Relaxed structures: Sn5Ge3Si4

One point defect at a time was put into Sn5Ge3Si4: Si vacancy (next to 1 Si and 3 Sn); Ge vacancy (next to 1 Ge, 2 Si and 1 Sn). The perfect cell has 24 atoms. Its lattice was held, and the atoms relaxed.

Sn5Ge3Si4 (P1), relaxed in r2SCAN+SOC:
24
Lattice="0 -8.4194 0 2.4396 -4.2097 -6.896 8.5483 2.1049 6.8995" pbc="T T T"
Ge 3.803 -10.525 -5.168
Ge 3.803 -6.315 -5.168
Sn 2.629 -8.421 -4.19
Sn 2.629 -4.211 -4.19
Sn 6.048 -6.314 -1.72
Sn 6.048 -2.104 -1.72
Si 2.575 -8.42 -1.615
Si 2.575 -4.21 -1.615
Ge 8.616 -10.525 -0.95
Sn 1.218 -6.316 -0.898
Ge 8.616 -6.315 -0.95
Sn 1.218 -2.106 -0.898
Si 4.788 -8.419 -0.752
Si 4.788 -4.209 -0.752
Si 4.724 -8.419 1.644
Si 4.724 -4.209 1.644
Sn 8.597 -6.312 1.667
Sn 8.597 -2.102 1.667
Ge 3.682 -6.315 2.464
Ge 3.682 -2.105 2.464
Sn 7.116 -4.208 2.615
Sn 7.116 0.002 2.615
Si 7.248 -4.21 5.197
Si 7.248 0 5.197

A neutral Si vacancy (next to 1 Si and 3 Sn) in Sn5Ge3Si4 (P1), 24-atom cell, relaxed in r2SCAN:
23
Lattice="-0.0002 -8.4201 0.0003 2.4464 -4.2097 -6.9002 8.5462 2.105 6.8943" pbc="T T T"
Ge 3.675 -10.704 -5.094
Ge 3.667 -6.114 -5.115
Sn 2.704 -8.407 -4.218
Sn 2.681 -4.201 -3.145
Sn 6.09 -10.517 -1.775
Sn 6.081 -6.344 -1.823
Si 2.536 -8.421 -1.641
Ge 8.639 -6.322 -0.995
Si 4.762 -4.224 -1.02
Ge 8.681 -10.523 -0.9
Sn 1.248 -6.229 -0.92
Sn 1.249 -2.206 -0.934
Si 4.772 -8.424 -0.83
Si 4.611 -4.204 1.406
Si 4.713 -8.429 1.564
Sn 8.639 -6.305 1.634
Sn 8.905 -2.105 1.776
Ge 3.648 -6.314 2.386
Ge 3.612 -2.109 2.354
Sn 7.044 -4.146 2.511
Sn 7.107 -0.049 2.583
Si 7.244 -4.22 5.127
Si 7.256 0.01 5.169

A neutral Si vacancy (next to 1 Si and 3 Sn) in Sn5Ge3Si4 (P1), 24-atom cell, relaxed in PBEsol:
23
Lattice="-0.0002 -8.3956 0.0003 2.4411 -4.1975 -6.8923 8.5112 2.0989 6.8807" pbc="T T T"
Ge 3.558 -10.813 -5.057
Ge 3.526 -5.99 -5.067
Sn 2.681 -8.401 -4.275
Sn 2.62 -4.19 -2.628
Sn 6.064 -10.481 -1.788
Sn 6.074 -6.324 -1.837
Si 2.519 -8.401 -1.689
Ge 8.656 -10.482 -0.999
Ge 8.628 -6.311 -1.019
Si 4.785 -4.21 -0.964
Si 4.745 -8.394 -0.851
Sn 1.222 -6.253 -0.898
Sn 1.197 -2.146 -0.898
Si 4.579 -4.17 1.438
Si 4.698 -8.415 1.542
Sn 8.548 -6.288 1.621
Sn 9.201 -2.1 1.672
Ge 3.531 -2.068 2.333
Ge 3.607 -6.317 2.365
Sn 7.085 -3.988 2.43
Sn 7.142 -0.189 2.483
Si 7.236 -4.196 5.045
Si 7.222 -0.002 5.084

A neutral Si vacancy (next to 1 Si and 3 Sn) in Sn5Ge3Si4 (P1), 24-atom cell, relaxed in r2SCAN+SOC:
23
Lattice="0 -8.4194 0 2.4396 -4.2097 -6.896 8.5483 2.1049 6.8995" pbc="T T T"
Ge 3.672 -10.703 -5.089
Ge 3.665 -6.117 -5.11
Sn 2.698 -8.407 -4.215
Sn 2.672 -4.198 -3.146
Sn 6.085 -10.517 -1.77
Sn 6.078 -6.343 -1.818
Si 2.535 -8.42 -1.639
Ge 8.634 -6.323 -0.987
Si 4.756 -4.224 -1.019
Ge 8.675 -10.523 -0.891
Sn 1.245 -6.231 -0.919
Sn 1.246 -2.202 -0.932
Si 4.771 -8.423 -0.826
Si 4.614 -4.204 1.407
Si 4.714 -8.428 1.568
Sn 8.636 -6.304 1.642
Sn 8.896 -2.105 1.786
Ge 3.65 -6.313 2.388
Ge 3.616 -2.11 2.357
Sn 7.045 -4.147 2.516
Sn 7.107 -0.047 2.588
Si 7.245 -4.222 5.132
Si 7.257 0.01 5.175

A neutral Ge vacancy (next to 1 Ge, 2 Si and 1 Sn) in Sn5Ge3Si4 (P1), 24-atom cell, relaxed in r2SCAN:
23
Lattice="-0.0002 -8.4201 0.0003 2.4464 -4.2097 -6.9002 8.5462 2.105 6.8943" pbc="T T T"
Ge 3.637 -10.567 -5.146
Sn 2.678 -8.211 -4.283
Sn 2.855 -4.601 -4.327
Sn 5.908 -6.287 -1.756
Si 2.461 -8.407 -1.671
Si 2.475 -4.222 -1.714
Sn 5.934 -2.093 -1.746
Ge 8.518 -10.532 -0.985
Ge 8.505 -6.302 -0.99
Sn 1.134 -6.303 -0.889
Sn 1.178 -2.112 -0.852
Si 4.667 -8.398 -0.778
Si 4.648 -4.193 -0.773
Sn 8.52 -6.278 1.644
Si 4.49 -4.138 1.611
Sn 8.682 -2.171 1.639
Si 4.573 -0.004 1.614
Ge 3.555 -6.293 2.424
Ge 3.25 -2.03 2.397
Sn 6.937 -4.153 2.577
Sn 7.062 -0.066 2.587
Si 7.149 -4.203 5.162
Si 7.184 -0.001 5.182

A neutral Ge vacancy (next to 1 Ge, 2 Si and 1 Sn) in Sn5Ge3Si4 (P1), 24-atom cell, relaxed in PBEsol:
23
Lattice="-0.0002 -8.3956 0.0003 2.4411 -4.1975 -6.8923 8.5112 2.0989 6.8807" pbc="T T T"
Ge 3.578 -10.526 -5.136
Sn 2.762 -8.063 -4.326
Sn 2.886 -4.643 -4.334
Sn 5.885 -6.275 -1.768
Sn 5.898 -2.089 -1.755
Si 2.439 -8.409 -1.708
Si 2.444 -4.199 -1.728
Ge 8.48 -10.504 -1.001
Ge 8.473 -6.281 -0.989
Sn 1.145 -6.299 -0.89
Si 4.633 -8.372 -0.788
Si 4.616 -4.192 -0.789
Sn 1.182 -2.113 -0.72
Si 4.456 -4.136 1.591
Sn 8.678 -2.168 1.624
Si 4.549 -0.009 1.603
Sn 8.534 -6.246 1.65
Ge 3.517 -6.286 2.411
Ge 3.208 -2.038 2.371
Sn 6.885 -4.133 2.585
Sn 7.025 -0.067 2.598
Si 7.126 -4.189 5.165
Si 7.177 -0.004 5.195

A neutral Ge vacancy (next to 1 Ge, 2 Si and 1 Sn) in Sn5Ge3Si4 (P1), 24-atom cell, relaxed in r2SCAN+SOC:
23
Lattice="0 -8.4194 0 2.4396 -4.2097 -6.896 8.5483 2.1049 6.8995" pbc="T T T"
Ge 3.63 -10.561 -5.13
Sn 2.674 -8.189 -4.291
Sn 2.847 -4.596 -4.311
Sn 5.906 -6.286 -1.75
Si 2.465 -8.405 -1.673
Si 2.481 -4.241 -1.702
Sn 5.932 -2.092 -1.74
Ge 8.514 -10.533 -0.977
Ge 8.5 -6.306 -0.98
Sn 1.129 -6.313 -0.877
Sn 1.177 -2.123 -0.905
Si 4.667 -8.398 -0.771
Si 4.653 -4.193 -0.761
Si 4.489 -4.13 1.622
Sn 8.678 -2.172 1.649
Si 4.57 -0.004 1.621
Sn 8.515 -6.279 1.654
Ge 3.556 -6.289 2.428
Ge 3.245 -2.021 2.402
Sn 6.938 -4.154 2.582
Sn 7.059 -0.066 2.584
Si 7.152 -4.205 5.168
Si 7.179 -0.005 5.178
